Relaxed structures: RhCuAl4

One point defect at a time was put into RhCuAl4: Al vacancy; Cu vacancy; Al-on-Cu antisite. The perfect cell has 24 atoms. Its lattice was held, and the atoms relaxed.

A neutral Al vacancy in RhCuAl4 (I422), 24-atom cell, relaxed in PBE (VASP):
23
Lattice="0 6.0278 -5.0534 0 6.0278 5.0534 6.0278 0 -5.0534" pbc="T T T"
Cu 6.006 6.006 -7.605
Al 3.986 5.069 -6.296
Al 5.043 8.01 -6.298
Cu 3.031 3.017 -5.042
Cu 3.036 9.063 -5.028
Al 4.032 0.993 -3.789
Al 5.004 4.038 -3.79
Al 1.987 5.054 -3.798
Al 3.988 7.054 -3.782
Al 5.126 9.944 -3.79
Rh 3.06 3 -2.518
Cu 6.025 6.011 -2.538
Rh 3.084 9.118 -2.506
Al 1.936 7.129 -1.396
Al 1.032 3.999 -1.282
Al 3.973 5.056 -1.284
Al 5.067 8.052 -1.251
Al 0.989 10.003 -1.276
Al 1.913 1.078 -1.131
Rh 0.014 5.982 -0.009
Rh 5.952 5.958 -0.021
Al 2.021 5.01 1.263
Al 1.067 7.975 1.263
